Relaxed structures: YbNi4B

In YbNi4B, one Ni atom in 24 (6-fold site) was replaced by Co, Pd or Pt. All runs used one cell of 36 atoms, in which the atoms and the lattice relaxed.

YbNi4B (P6/mmm), relaxed in PBEsol:
{"group": "P6/mmm", "cell": {"a": 4.908, "c": 6.815}, "sites": [["B", "2d", "1/3", "2/3", 0.5], ["Ni", "2c", "1/3", "2/3", 0], ["Ni", "6i", 0, 0.5, 0.2912], ["Yb", "1a", 0, 0, 0], ["Yb", "1b", 0, 0, 0.5]]}

Pd substituting for Ni (6-fold site) in YbNi4B (P6/mmm), 1 in 24, spin-polarized, relaxed in PBEsol:
{"group": "R32", "cell": {"a": 8.525, "c": 20.583}, "sites": [["B", "3a", 0, 0, 0], ["B", "6c", 0, 0, 0.3321], ["B", "9d", 0, 0.3297, 0], ["Ni", "6c", 0, 0, 0.1671], ["Ni", "9e", 0, 0.3317, 0.5], ["Ni", "18f", 0, 0.1657, 0.9298], ["Ni", "18f", 0.0005, 0.1689, 0.6001], ["Ni", "18f", 0.0008, 0.1676, 0.7362], ["Pd", "3b", 0, 0, 0.5], ["Yb", "9d", 0, 0.6677, 0], ["Yb", "9e", 0, 0.6617, 0.5]]}
